Hg5S2Se2Te (R3m)

This crystal was modelled from Zn5S2Se2Te (R3m; itself made from ZnS by substitution) by replacing Zn by Hg.

Structure relaxed by PBEsol in the program VASP. Relaxed separately: the machine-learned potential PET-OMat-S+D3(BJ).

Computing times, on virtual CPUs of a shared server
Method | k-points | One run
PBEsol (VASP) | 7×7×7 | 2.3 min on 8 CPUs
MS2 (VASP) | 7×7×7 | 23 min on 16 CPUs
PET-OMat-S+D3(BJ) | n/a | under 1 s on 1 CPU
One run is the wall time to compute the 10-atom cell from scratch, at fixed geometry with those k-points, plus any analysis of its bands, orbitals and charges, which differs between methods.

The formation energy's elemental references include the S8 molecule.

The crystal is trigonal (R3m). Its primitive cell in POSCAR format:
Hg5S2Se2Te
1.0
2.161 -3.7429 0
2.161 3.7429 0
-2.161 -1.2476 17.7118
S Hg Se Te
2 5 2 1
Direct
0.6867 0.3734 0.0601
0.0821 0.1642 0.2464
0.7352 0.4703 0.2055
0.1302 0.2604 0.3905
0.5307 0.0614 0.5921
0.264 0.5281 0.7921
0.0061 0.0123 0.0184
0.4807 0.9614 0.4421
0.2146 0.4293 0.6439
0.953 0.906 0.8589

Property | PBEsol | PET-OMat-S+D3(BJ)
Formation energy (eV/atom) | −0.155 | −0.136
Volume per atom (Å³) | 28.65 | 29.12
Bulk modulus (GPa) | n/a | 47

It has no band gap in PBEsol.

At 0 K, PET-OMat-S+D3(BJ) finds no imaginary vibration in a supercell of 40 atoms.